Relaxed structures: TaW2CN2

The amount of P in TaW2CN2 was varied, by putting it in place of one N atom (next to 3 Ta and 3 W) in cells of 36, 18 and 12 atoms. In each cell the atoms and the lattice relaxed.

P substituting for N (next to 3 Ta and 3 W) in TaW2CN2 (Cm), 8.33% P, relaxed in PBE (Quantum ESPRESSO):
36
Lattice="7.6969 0 -0.1273 2.7169 4.4212 5.6967 2.7169 -4.4212 5.6967" pbc="T T T"
Ta 1.21 0 0.909
P 6.609 0 1.174
W 7.14 -1.544 2.827
W 3.285 0 2.846
W 7.14 1.544 2.827
C 4.912 -1.488 3.129
C 8.799 0 3.082
C 4.912 1.488 3.129
W 9.328 -1.47 4.61
W 9.328 1.47 4.61
W 5.464 -2.947 4.659
W 5.467 0 4.666
W 5.464 2.947 4.659
N 3.297 -2.942 5.031
N 7.108 -1.453 4.984
N 3.27 0 5.049
N 7.108 1.453 4.984
N 3.297 2.942 5.031
Ta 7.589 -2.872 6.575
Ta 3.81 -1.473 6.642
Ta 7.655 0 6.58
Ta 3.81 1.473 6.642
Ta 7.589 2.872 6.575
N 5.464 -2.926 6.93
N 9.313 -1.445 6.863
N 5.456 0 6.902
N 9.313 1.445 6.863
N 5.464 2.926 6.93
W 5.997 -1.47 8.529
W 9.838 0 8.459
W 5.997 1.47 8.529
C 11.498 -1.473 8.749
C 11.498 1.473 8.749
C 7.629 0 8.814
W 12.061 0 10.228
N 9.8 0 10.659

P substituting for N (next to 3 Ta and 3 W) in TaW2CN2 (Cm), 16.7% P, relaxed in PBE (Quantum ESPRESSO):
18
Lattice="-3.8842 -4.4584 0.0677 -3.8842 4.4584 0.0677 1.1474 0 -5.7998" pbc="T T T"
Ta -1.711 -1.564 -4.782
Ta -1.711 1.564 -4.782
Ta -5.411 0 -4.747
P 0.032 0 -4.504
N -3.854 -1.475 -4.412
N -3.854 1.475 -4.412
W -3.303 -2.909 -2.761
W -3.316 0 -2.806
W -3.303 2.909 -2.761
C -1.652 -1.502 -2.525
C -1.652 1.502 -2.525
C -5.52 0 -2.444
W -1.077 0 -1.054
W -4.988 -1.48 -0.909
W -4.988 1.48 -0.909
N -3.301 -2.988 -0.602
N -3.369 0 -0.609
N -3.301 2.988 -0.602

P substituting for N (next to 3 Ta and 3 W) in TaW2CN2 (Cm), 25% P, relaxed in PBE (Quantum ESPRESSO):
12
Lattice="-3.9228 1.505 0.065 3.9173 4.5012 -0.077 -2.7618 -1.4873 -5.7593" pbc="T T T"
Ta -1.601 1.588 -4.862
Ta -1.749 4.456 -4.81
N 0.008 3.035 -4.511
P -3.888 1.475 -4.435
W 0.593 4.438 -2.851
W 0.581 1.564 -2.839
C -1.662 1.509 -2.538
C -1.654 4.504 -2.538
W -1.109 0.028 -0.998
W -1.105 2.991 -1.05
N 0.544 1.5 -0.683
N 0.584 4.52 -0.694
